Relaxed structures: SrTaIr

In SrTaIr, every Ta atom was replaced by Ti or Mo. Each began in the structure of SrTaIr, and the atoms and the lattice relaxed within its symmetry.

SrTaIr (P4/nmm), relaxed in LDA (VASP):
{"group": "P4/nmm", "origin": 2, "cell": {"a": 4.49, "c": 7.199}, "sites": [["Ir", "2c", 0.25, 0.25, 0.1674], ["Sr", "2c", 0.25, 0.25, 0.6436], ["Ta", "2a", 0.25, 0.75, 0]]}

SrTaIr (P4/nmm), relaxed in SCAN (VASP):
{"group": "P4/nmm", "origin": 2, "cell": {"a": 4.5, "c": 7.368}, "sites": [["Ir", "2c", 0.25, 0.25, 0.1622], ["Sr", "2c", 0.25, 0.25, 0.647], ["Ta", "2a", 0.25, 0.75, 0]]}

SrTaIr (P4/nmm), relaxed in MS-B86bl (VASP):
{"group": "P4/nmm", "origin": 2, "cell": {"a": 4.502, "c": 7.753}, "sites": [["Ir", "2c", 0.25, 0.25, 0.1581], ["Sr", "2c", 0.25, 0.25, 0.6553], ["Ta", "2a", 0.25, 0.75, 0]]}

SrTaIr (P4/nmm), relaxed in HSE06 (our DFT code):
{"group": "P4/nmm", "origin": 2, "cell": {"a": 4.494, "c": 7.7}, "sites": [["Ir", "2c", 0.25, 0.25, 0.1602], ["Sr", "2c", 0.25, 0.25, 0.6514], ["Ta", "2a", 0.25, 0.75, 0]]}

SrTaIr (P4/nmm), relaxed in HSE12s (our DFT code):
{"group": "P4/nmm", "origin": 2, "cell": {"a": 4.489, "c": 7.705}, "sites": [["Ir", "2c", 0.25, 0.25, 0.1596], ["Sr", "2c", 0.25, 0.25, 0.6514], ["Ta", "2a", 0.25, 0.75, 0]]}

SrTiIr (P4/nmm), relaxed in PBEsol (our DFT code):
{"group": "P4/nmm", "origin": 2, "cell": {"a": 4.281, "c": 7.951}, "sites": [["Ir", "2c", 0.25, 0.25, 0.1653], ["Sr", "2c", 0.25, 0.25, 0.6627], ["Ti", "2a", 0.25, 0.75, 0]]}

SrTiIr (P4/nmm), relaxed in SCAN (VASP):
{"group": "P4/nmm", "origin": 2, "cell": {"a": 4.301, "c": 7.982}, "sites": [["Ir", "2c", 0.25, 0.25, 0.163], ["Sr", "2c", 0.25, 0.25, 0.6637], ["Ti", "2a", 0.25, 0.75, 0]]}

SrMoIr (P4/nmm), relaxed in PBEsol (our DFT code):
{"group": "P4/nmm", "origin": 2, "cell": {"a": 4.534, "c": 6.894}, "sites": [["Ir", "2c", 0.25, 0.25, 0.1523], ["Mo", "2a", 0.25, 0.75, 0], ["Sr", "2c", 0.25, 0.25, 0.6456]]}

SrMoIr (P4/nmm), relaxed in LDA (VASP):
{"group": "P4/nmm", "origin": 2, "cell": {"a": 4.518, "c": 6.775}, "sites": [["Ir", "2c", 0.25, 0.25, 0.1537], ["Mo", "2a", 0.25, 0.75, 0], ["Sr", "2c", 0.25, 0.25, 0.6435]]}

SrMoIr (P4/nmm), relaxed in SCAN (VASP):
{"group": "P4/nmm", "origin": 2, "cell": {"a": 4.539, "c": 6.905}, "sites": [["Ir", "2c", 0.25, 0.25, 0.1503], ["Mo", "2a", 0.25, 0.75, 0], ["Sr", "2c", 0.25, 0.25, 0.644]]}

SrMoIr (P4/nmm), relaxed in MS-B86bl (VASP):
{"group": "P4/nmm", "origin": 2, "cell": {"a": 4.551, "c": 7.109}, "sites": [["Ir", "2c", 0.25, 0.25, 0.1485], ["Mo", "2a", 0.25, 0.75, 0], ["Sr", "2c", 0.25, 0.25, 0.6493]]}

SrMoIr (P4/nmm), relaxed in HSE06 (our DFT code):
{"group": "P4/nmm", "origin": 2, "cell": {"a": 4.533, "c": 7.039}, "sites": [["Ir", "2c", 0.25, 0.25, 0.1492], ["Mo", "2a", 0.25, 0.75, 0], ["Sr", "2c", 0.25, 0.25, 0.646]]}

SrMoIr (P4/nmm), relaxed in HSE12s (our DFT code):
{"group": "P4/nmm", "origin": 2, "cell": {"a": 4.527, "c": 7.021}, "sites": [["Ir", "2c", 0.25, 0.25, 0.1487], ["Mo", "2a", 0.25, 0.75, 0], ["Sr", "2c", 0.25, 0.25, 0.6461]]}
